Orthorhombic BaTiS3 from first principles

BaTiS3 was built from BaHfS3 (Cmmm) by replacing Hf by Ti.

How was it computed?
The geometry is from HSE06 (our DFT code, 420 eV cutoff) under symmetry constraints. Values from r2SCAN (our DFT code), r2SCAN+SOC (our DFT code) and the machine-learned potential PET-OMat-S follow a separate relaxation.

Computing times, on virtual CPUs of a shared AMD EPYC server
Method | k-points | One run
HSE06 (our DFT code) | 4×4×5 | 58 s on 2 CPUs
HSE06 (VASP) | 3×3×3 | not given
r2SCAN (our DFT code) | 4×4×5 | 35 s on 1 CPU
r2SCAN+SOC (our DFT code) | 4×4×5 | 65 s on 1 CPU
TASK (GPAW) | 4×4×5 | not given
PET-OMat-S | n/a | under 1 s on 1 CPU
PBEsol+DMFT (w2dynamics) | 8×6×6 | not given
One run is the wall time to compute the 10-atom cell from scratch, at fixed geometry with those k-points, plus any analysis of its bands, orbitals and charges, which differs between methods. Semilocal runs correct the energies, forces and stresses of HSE06 (VASP) for a coarse k-mesh, and a single run's time leaves them out. DMFT's k-points and times are for primitive cells, which can have fewer atoms, and one run covers its bands and all the iterations of its loop.

A machine-learned potential finds that this structure, once disturbed, distorts and gains at least 6 meV per atom. The formation energy's elemental references include the S8 molecule.

What does the calculation predict?
Property | Method and value
Band gap (eV) | HSE06 gives 0.59, r2SCAN gives 0.11, r2SCAN+SOC gives 0.11
Formation energy (eV/atom) | HSE06 gives −1.784, r2SCAN gives −1.897, r2SCAN+SOC gives −1.897, PET-OMat-S gives −1.592
Volume per atom (Å³) | HSE06 gives 22.46, r2SCAN gives 22.71, r2SCAN+SOC gives 22.71, PET-OMat-S gives 22.93
Highest TO phonon at Γ (cm⁻¹) | PET-OMat-S gives 338

In HSE06 the gap is indirect. Dynamical mean-field theory (PBEsol+DMFT in w2dynamics; U = 3.7 eV and J = 0.57 eV on Ti d; a static U of 3 eV on S p) describes the paramagnet at 600 K. Such results depend on U and J, and a gap is typically 0.6 eV off. The paramagnet is an insulator, whose states are 5% Ti d just below the gap and 83% just above. It has a gap of about 0.2 eV and no large unscreened d moment.

What has been measured?
A sample of this composition has been made, with a cell that fits P63cm (Chen et al., 2022).

What is known of its stability?
At 0 K, PBEsol in our DFT code finds it unstable, with imaginary vibration at the zone centre (down to 118i cm⁻¹).

Where are the atoms?
Orthorhombic, Cmmm (No. 65), with a = 6.745 Å, b = 14.056 Å, c = 4.738 Å
S 4f (1/4, 1/4, 1/2), 4h (0.249, 0, 1/2), 4i (0, 0.3716, 0)
Ba 4i (0, 0.1481, 0)
Ti 4j (0, 0.3789, 1/2)

Ti has 6 S at 2.37 to 2.48 Å.